Relaxed structures: BaSrMg4

In BaSrMg4, every Ba atom was replaced by K, Rb or La. Each began in the structure of BaSrMg4, and the atoms and the lattice relaxed within its symmetry.

BaSrMg4 (F-43m), relaxed in SCAN (GPAW):
{"group": "F-43m", "cell": {"a": 9.223}, "sites": [["Ba", "4a", 0, 0, 0], ["Mg", "16e", 0.1251, 0.1251, 0.6251], ["Sr", "4c", 0.25, 0.25, 0.25]]}

BaSrMg4 (F-43m), relaxed in mBEEF (VASP):
{"group": "F-43m", "cell": {"a": 9.224}, "sites": [["Ba", "4a", 0, 0, 0], ["Mg", "16e", 0.1256, 0.1256, 0.6256], ["Sr", "4c", 0.25, 0.25, 0.25]]}

KSrMg4 (F-43m), relaxed in SCAN (GPAW):
{"group": "F-43m", "cell": {"a": 9.18}, "sites": [["K", "4a", 0, 0, 0], ["Mg", "16e", 0.1246, 0.1246, 0.6246], ["Sr", "4c", 0.25, 0.25, 0.25]]}

KSrMg4 (F-43m), relaxed in mBEEF (VASP):
{"group": "F-43m", "cell": {"a": 9.2}, "sites": [["K", "4a", 0, 0, 0], ["Mg", "16e", 0.1245, 0.1245, 0.6245], ["Sr", "4c", 0.25, 0.25, 0.25]]}

RbSrMg4 (F-43m), relaxed in SCAN (GPAW):
{"group": "F-43m", "cell": {"a": 9.302}, "sites": [["Mg", "16e", 0.1237, 0.1237, 0.6237], ["Rb", "4a", 0, 0, 0], ["Sr", "4c", 0.25, 0.25, 0.25]]}

RbSrMg4 (F-43m), relaxed in mBEEF (VASP):
{"group": "F-43m", "cell": {"a": 9.322}, "sites": [["Mg", "16e", 0.1234, 0.1234, 0.6234], ["Rb", "4a", 0, 0, 0], ["Sr", "4c", 0.25, 0.25, 0.25]]}

LaSrMg4 (F-43m), relaxed in LDA (GPAW):
{"group": "F-43m", "cell": {"a": 8.709}, "sites": [["La", "4a", 0, 0, 0], ["Mg", "16e", 0.1262, 0.1262, 0.6262], ["Sr", "4c", 0.25, 0.25, 0.25]]}

LaSrMg4 (F-43m), relaxed in SCAN (GPAW):
{"group": "F-43m", "cell": {"a": 8.92}, "sites": [["La", "4a", 0, 0, 0], ["Mg", "16e", 0.1265, 0.1265, 0.6265], ["Sr", "4c", 0.25, 0.25, 0.25]]}

LaSrMg4 (F-43m), relaxed in mBEEF (VASP):
{"group": "F-43m", "cell": {"a": 8.912}, "sites": [["La", "4a", 0, 0, 0], ["Mg", "16e", 0.1267, 0.1267, 0.6267], ["Sr", "4c", 0.25, 0.25, 0.25]]}

RbSrMg4 (F-43m), held on the lattice of BaSrMg4, relaxed in SCAN (GPAW):
{"group": "F-43m", "cell": {"a": 9.223}, "sites": [["Mg", "16e", 0.1238, 0.1238, 0.6238], ["Rb", "4a", 0, 0, 0], ["Sr", "4c", 0.25, 0.25, 0.25]]}

RbSrMg4 (F-43m), held on the lattice of BaSrMg4, relaxed in mBEEF (VASP):
{"group": "F-43m", "cell": {"a": 9.224}, "sites": [["Mg", "16e", 0.1234, 0.1234, 0.6234], ["Rb", "4a", 0, 0, 0], ["Sr", "4c", 0.25, 0.25, 0.25]]}
